Relaxed structures: CeO2

In CeO2, one O atom in 16 was replaced by N or Cl. All runs used one cell of 24 atoms, in which the atoms and the lattice relaxed.

N substituting for O in CeO2 (Fm-3m), 1 in 16, spin-polarized, relaxed in PBE (VASP):
{"group": "F-43m", "cell": {"a": 10.945}, "sites": [["Ce", "16e", 0.1252, 0.1252, 0.6252], ["Ce", "16e", 0.1255, 0.1255, 0.1255], ["N", "4a", 0, 0, 0], ["O", "4b", 0, 0, 0.5], ["O", "4c", 0.25, 0.25, 0.25], ["O", "4d", 0.25, 0.25, 0.75], ["O", "24f", 0, 0, 0.2501], ["O", "24g", 0.0007, 0.25, 0.75]]}

Cl substituting for O in CeO2 (Fm-3m), 1 in 16, spin-polarized, relaxed in PBE (VASP):
{"group": "F-43m", "cell": {"a": 11.127}, "sites": [["Ce", "16e", 0.1234, 0.1234, 0.6234], ["Ce", "16e", 0.1338, 0.1338, 0.1338], ["Cl", "4a", 0, 0, 0], ["O", "4b", 0, 0, 0.5], ["O", "4c", 0.25, 0.25, 0.25], ["O", "4d", 0.25, 0.25, 0.75], ["O", "24f", 0, 0, 0.2533], ["O", "24g", 0.0069, 0.25, 0.25]]}
